Crystal record: Hf3ZrCN (Amm2)

The starting structure is that of Hf2N (P4_2/mnm), with 1/2 of the N replaced by C and 1/4 of the Hf replaced by Zr in one ordered arrangement.

Structure relaxed by PBEsol in the program VASP. Also run on that structure: r2SCAN (VASP). Relaxed separately: the machine-learned potential PET-OMat-S.

Computing times, on virtual CPUs of a shared server
Method | k-points | One run
PBEsol (VASP) | 12×7×7 | 2.2 min on 1 CPU
r2SCAN (VASP) | 12×7×7 | 4.3 min on 2 CPUs
PET-OMat-S | n/a | under 1 s on 1 CPU
One run is the wall time to compute the 6-atom cell from scratch, at fixed geometry with those k-points, plus any analysis of its bands, orbitals and charges, which differs between methods.

The density of states is a broadened average over interpolated bands, and can be 20% or more from the value at the Fermi level itself. The formation energy's elemental references include diamond-cubic C.

Property | PBEsol | PET-OMat-S | r2SCAN
Formation energy (eV/atom) | −1.049 | −0.984 | n/a
Volume per atom (Å³) | 15.65 | 16.11 | n/a
Bulk modulus (GPa) | 194 | 175 | n/a
Density of states at E_F (states/eV per atom) | 0.51 | n/a | 0.43
Shear modulus (GPa) | 106 | 98 | n/a
Debye temperature from elasticity (K) | 402 | 388 | n/a
Highest phonon at Γ (cm⁻¹) | 629 | 575 | n/a

It has no band gap in PBEsol, and the states at the Fermi level are mainly Hf d and Zr d.

At 0 K, PBEsol finds no imaginary vibration at the zone centre.

The crystal is orthorhombic (Amm2). Its primitive cell in extended XYZ format, in Å:
6
Lattice="3.287 0 0 0 3.7666 3.7926 0 -3.7666 3.7926" pbc="T T T"
C 1.643 0 3.813
N 0 0 7.55
Zr 1.643 0 1.543
Hf 0 -1.543 3.795
Hf 0 1.543 3.795
Hf 1.643 0 6.053